Relaxed structures: Ge

A uniaxial stress strained pure Ge along [1-100]. Positive strain is tensile. The atoms and the rest of the lattice relaxed, so that the only stress is the imposed one.

Ge (P63/mmc), relaxed in vdW-DF3-opt2 (Quantum ESPRESSO):
{"group": "P6_3/mmc", "cell": {"a": 4.017, "c": 6.633}, "sites": [["Ge", "4f", "1/3", "2/3", 0.0629]]}

Ge (P63/mmc), -2% uniaxial strain along [1-100], relaxed in r2SCAN (our DFT code):
{"group": "Cmcm", "cell": {"a": 4.015, "b": 6.782, "c": 6.613}, "sites": [["Ge", "8f", 0, 0.3321, 0.5635]]}

Ge (P63/mmc), -2% uniaxial strain along [1-100], relaxed in PBEsol (GPAW):
{"group": "Cmcm", "cell": {"a": 4.029, "b": 6.8, "c": 6.621}, "sites": [["Ge", "8f", 0, 0.3319, 0.5635]]}

Ge (P63/mmc), -2% uniaxial strain along [1-100], relaxed in optB88-vdW (VASP):
{"group": "Cmcm", "cell": {"a": 4.108, "b": 6.932, "c": 6.75}, "sites": [["Ge", "8f", 0, 0.3319, 0.5634]]}

Ge (P63/mmc), -2% uniaxial strain along [1-100], relaxed in vdW-DF3-opt2 (Quantum ESPRESSO):
{"group": "Cmcm", "cell": {"a": 4.041, "b": 6.818, "c": 6.643}, "sites": [["Ge", "8f", 0, 0.3319, 0.5634]]}

Ge (P63/mmc), -2% uniaxial strain along [1-100], relaxed in rSCAN (VASP):
{"group": "Cmcm", "cell": {"a": 4.02, "b": 6.793, "c": 6.615}, "sites": [["Ge", "8f", 0, 0.332, 0.5635]]}

Ge (P63/mmc), -2% uniaxial strain along [1-100], relaxed in LDA (SIESTA):
{"group": "Cmcm", "cell": {"a": 4.016, "b": 6.781, "c": 6.599}, "sites": [["Ge", "8f", 0, 0.3319, 0.5635]]}

Ge (P63/mmc), -1% uniaxial strain along [1-100], relaxed in r2SCAN (our DFT code):
{"group": "Cmcm", "cell": {"a": 4.005, "b": 6.851, "c": 6.607}, "sites": [["Ge", "8f", 0, 0.3327, 0.5633]]}

Ge (P63/mmc), -1% uniaxial strain along [1-100], relaxed in PBEsol (GPAW):
{"group": "Cmcm", "cell": {"a": 4.017, "b": 6.87, "c": 6.616}, "sites": [["Ge", "8f", 0, 0.3327, 0.5632]]}

Ge (P63/mmc), -1% uniaxial strain along [1-100], relaxed in optB88-vdW (VASP):
{"group": "Cmcm", "cell": {"a": 4.096, "b": 7.003, "c": 6.744}, "sites": [["Ge", "8f", 0, 0.3326, 0.5632]]}

Ge (P63/mmc), -1% uniaxial strain along [1-100], relaxed in vdW-DF3-opt2 (Quantum ESPRESSO):
{"group": "Cmcm", "cell": {"a": 4.027, "b": 6.887, "c": 6.639}, "sites": [["Ge", "8f", 0, 0.3327, 0.5632]]}

Ge (P63/mmc), -1% uniaxial strain along [1-100], relaxed in rSCAN (VASP):
{"group": "Cmcm", "cell": {"a": 4.009, "b": 6.862, "c": 6.611}, "sites": [["Ge", "8f", 0, 0.3328, 0.5632]]}

Ge (P63/mmc), -1% uniaxial strain along [1-100], relaxed in LDA (SIESTA):
{"group": "Cmcm", "cell": {"a": 4.006, "b": 6.85, "c": 6.591}, "sites": [["Ge", "8f", 0, 0.3327, 0.5631]]}

Ge (P63/mmc), +1% uniaxial strain along [1-100], relaxed in r2SCAN (our DFT code):
{"group": "Cmcm", "cell": {"a": 3.987, "b": 6.989, "c": 6.593}, "sites": [["Ge", "8f", 0, 0.3339, 0.0627]]}

Ge (P63/mmc), +1% uniaxial strain along [1-100], relaxed in PBEsol (GPAW):
{"group": "Cmcm", "cell": {"a": 3.997, "b": 7.008, "c": 6.596}, "sites": [["Ge", "8f", 0, 0.334, 0.0625]]}

Ge (P63/mmc), +1% uniaxial strain along [1-100], relaxed in optB88-vdW (VASP):
{"group": "Cmcm", "cell": {"a": 4.071, "b": 7.144, "c": 6.731}, "sites": [["Ge", "8f", 0, 0.3341, 0.0626]]}

Ge (P63/mmc), +1% uniaxial strain along [1-100], relaxed in vdW-DF3-opt2 (Quantum ESPRESSO):
{"group": "Cmcm", "cell": {"a": 4.007, "b": 7.026, "c": 6.624}, "sites": [["Ge", "8f", 0, 0.334, 0.0626]]}

Ge (P63/mmc), +1% uniaxial strain along [1-100], relaxed in rSCAN (VASP):
{"group": "Cmcm", "cell": {"a": 3.99, "b": 7.0, "c": 6.595}, "sites": [["Ge", "8f", 0, 0.3342, 0.0625]]}

Ge (P63/mmc), +1% uniaxial strain along [1-100], relaxed in LDA (SIESTA):
{"group": "Cmcm", "cell": {"a": 3.985, "b": 6.988, "c": 6.576}, "sites": [["Ge", "8f", 0, 0.334, 0.0625]]}

Ge (P63/mmc), +2% uniaxial strain along [1-100], relaxed in r2SCAN (our DFT code):
{"group": "Cmcm", "cell": {"a": 3.979, "b": 7.059, "c": 6.587}, "sites": [["Ge", "8f", 0, 0.3345, 0.0624]]}

Ge (P63/mmc), +2% uniaxial strain along [1-100], relaxed in PBEsol (GPAW):
{"group": "Cmcm", "cell": {"a": 3.988, "b": 7.078, "c": 6.59}, "sites": [["Ge", "8f", 0, 0.3346, 0.0622]]}

Ge (P63/mmc), +2% uniaxial strain along [1-100], relaxed in optB88-vdW (VASP):
{"group": "Cmcm", "cell": {"a": 4.062, "b": 7.215, "c": 6.724}, "sites": [["Ge", "8f", 0, 0.3346, 0.0623]]}

Ge (P63/mmc), +2% uniaxial strain along [1-100], relaxed in vdW-DF3-opt2 (Quantum ESPRESSO):
{"group": "Cmcm", "cell": {"a": 3.998, "b": 7.096, "c": 6.619}, "sites": [["Ge", "8f", 0, 0.3346, 0.0623]]}

Ge (P63/mmc), +2% uniaxial strain along [1-100], relaxed in rSCAN (VASP):
{"group": "Cmcm", "cell": {"a": 3.986, "b": 7.07, "c": 6.59}, "sites": [["Ge", "8f", 0, 0.3344, 0.0621]]}

Ge (P63/mmc), +2% uniaxial strain along [1-100], relaxed in LDA (SIESTA):
{"group": "Cmcm", "cell": {"a": 3.977, "b": 7.057, "c": 6.565}, "sites": [["Ge", "8f", 0, 0.3346, 0.0621]]}

Ge (P63/mmc), +2% uniaxial strain along [1-100], other dimensions held, relaxed in r2SCAN (our DFT code):
{"group": "Cmcm", "cell": {"a": 3.995, "b": 7.059, "c": 6.601}, "sites": [["Ge", "8f", 0, 0.3343, 0.0624]]}

Ge (P63/mmc), +2% uniaxial strain along [1-100], other dimensions held, relaxed in PBEsol (GPAW):
{"group": "Cmcm", "cell": {"a": 4.006, "b": 7.078, "c": 6.606}, "sites": [["Ge", "8f", 0, 0.3344, 0.0622]]}

Ge (P63/mmc), +2% uniaxial strain along [1-100], other dimensions held, relaxed in optB88-vdW (VASP):
{"group": "Cmcm", "cell": {"a": 4.084, "b": 7.215, "c": 6.737}, "sites": [["Ge", "8f", 0, 0.3343, 0.0623]]}

Ge (P63/mmc), +2% uniaxial strain along [1-100], other dimensions held, relaxed in vdW-DF3-opt2 (Quantum ESPRESSO):
{"group": "Cmcm", "cell": {"a": 4.017, "b": 7.096, "c": 6.633}, "sites": [["Ge", "8f", 0, 0.3344, 0.0623]]}

Ge (P63/mmc), +2% uniaxial strain along [1-100], other dimensions held, relaxed in rSCAN (VASP):
{"group": "Cmcm", "cell": {"a": 4.002, "b": 7.07, "c": 6.607}, "sites": [["Ge", "8f", 0, 0.3342, 0.0621]]}

Ge (P63/mmc), +2% uniaxial strain along [1-100], other dimensions held, relaxed in LDA (SIESTA):
{"group": "Cmcm", "cell": {"a": 3.995, "b": 7.057, "c": 6.584}, "sites": [["Ge", "8f", 0, 0.3344, 0.0621]]}
